Relaxed structures: GaAl2As3

In GaAl2As3, one Ga atom in 4 was replaced by Mg or Hg. All runs used one cell of 24 atoms, in which the atoms and the lattice relaxed.

Mg substituting for Ga in GaAl2As3 (P3m1), 1 in 4, spin-polarized, relaxed in r2SCAN (VASP):
{"group": "P3m1", "cell": {"a": 8.039, "c": 9.916}, "sites": [["Al", "1b", "1/3", "2/3", 0.6705], ["Al", "1c", "2/3", "1/3", 0.3278], ["Al", "3d", 0.1665, 0.3331, 0.3364], ["Al", "3d", 0.337, 0.1685, 0.6643], ["As", "1a", 0, 0, 0.2638], ["As", "1b", "1/3", "2/3", 0.9183], ["As", "1c", "2/3", "1/3", 0.5749], ["As", "3d", 0.0014, 0.5007, 0.2489], ["As", "3d", 0.1679, 0.3359, 0.5854], ["As", "3d", 0.3416, 0.1708, 0.9105], ["Ga", "3d", 0.5013, 0.0026, 0], ["Mg", "1a", 0, 0, 0.0083]]}

Mg substituting for Ga in GaAl2As3 (P3m1), 1 in 4, spin-polarized, relaxed in PBEsol (GPAW):
{"group": "P3m1", "cell": {"a": 8.052, "c": 9.936}, "sites": [["Al", "1b", "1/3", "2/3", 0.6712], ["Al", "1c", "2/3", "1/3", 0.3275], ["Al", "3d", 0.1668, 0.3337, 0.3368], ["Al", "3d", 0.337, 0.1685, 0.664], ["As", "1a", 0, 0, 0.2648], ["As", "1b", "1/3", "2/3", 0.9185], ["As", "1c", "2/3", "1/3", 0.5745], ["As", "3d", 0.0015, 0.5008, 0.2488], ["As", "3d", 0.1681, 0.3361, 0.5855], ["As", "3d", 0.3401, 0.1701, 0.9101], ["Ga", "3d", 0.5015, 0.0031, 0.9995], ["Mg", "1a", 0, 0, 0.0094]]}

Hg substituting for Ga in GaAl2As3 (P3m1), 1 in 4, relaxed in r2SCAN (VASP):
{"group": "P3m1", "cell": {"a": 8.043, "c": 9.94}, "sites": [["Al", "1b", "1/3", "2/3", 0.6707], ["Al", "1c", "2/3", "1/3", 0.3275], ["Al", "3d", 0.1675, 0.335, 0.3369], ["Al", "3d", 0.337, 0.1685, 0.6627], ["As", "1a", 0, 0, 0.2676], ["As", "1b", "1/3", "2/3", 0.9177], ["As", "1c", "2/3", "1/3", 0.5736], ["As", "3d", 0.0012, 0.5006, 0.2492], ["As", "3d", 0.1681, 0.3361, 0.5855], ["As", "3d", 0.3483, 0.1741, 0.909], ["Ga", "3d", 0.0003, 0.5002, 0.0017], ["Hg", "1a", 0, 0, 0.0082]]}

Hg substituting for Ga in GaAl2As3 (P3m1), 1 in 4, relaxed in PBEsol (GPAW):
{"group": "P3m1", "cell": {"a": 8.055, "c": 9.958}, "sites": [["Al", "1b", "1/3", "2/3", 0.6706], ["Al", "1c", "2/3", "1/3", 0.3275], ["Al", "3d", 0.1674, 0.3348, 0.3372], ["Al", "3d", 0.3371, 0.1685, 0.6629], ["As", "1a", 0, 0, 0.266], ["As", "1b", "1/3", "2/3", 0.9173], ["As", "1c", "2/3", "1/3", 0.5736], ["As", "3d", 0.0014, 0.5007, 0.2495], ["As", "3d", 0.168, 0.336, 0.5854], ["As", "3d", 0.3461, 0.173, 0.9091], ["Ga", "3d", 0.0002, 0.5001, 0.0016], ["Hg", "1a", 0, 0, 0.0078]]}
